Relaxed structures: GaSe

In GaSe, every Se atom was replaced by S or Te. Each began in the structure of GaSe, and the atoms and the lattice relaxed within its symmetry.

GaTe (P-6m2), relaxed in PBE+D3(BJ) (VASP):
{"group": "P-6m2", "cell": {"a": 4.082, "c": 16.533}, "sites": [["Ga", "2g", 0, 0, 0.0738], ["Ga", "2i", "2/3", "1/3", 0.4262], ["Te", "2h", "1/3", "2/3", 0.3488], ["Te", "2i", "2/3", "1/3", 0.1509]]}

GaS (P-6m2), held on the lattice of GaSe, relaxed in PBE+D3(BJ) (VASP):
{"group": "P-6m2", "cell": {"a": 3.773, "c": 15.844}, "sites": [["Ga", "2g", 0, 0, 0.0779], ["Ga", "2i", "2/3", "1/3", 0.4221], ["S", "2h", "1/3", "2/3", 0.3582], ["S", "2i", "2/3", "1/3", 0.1418]]}
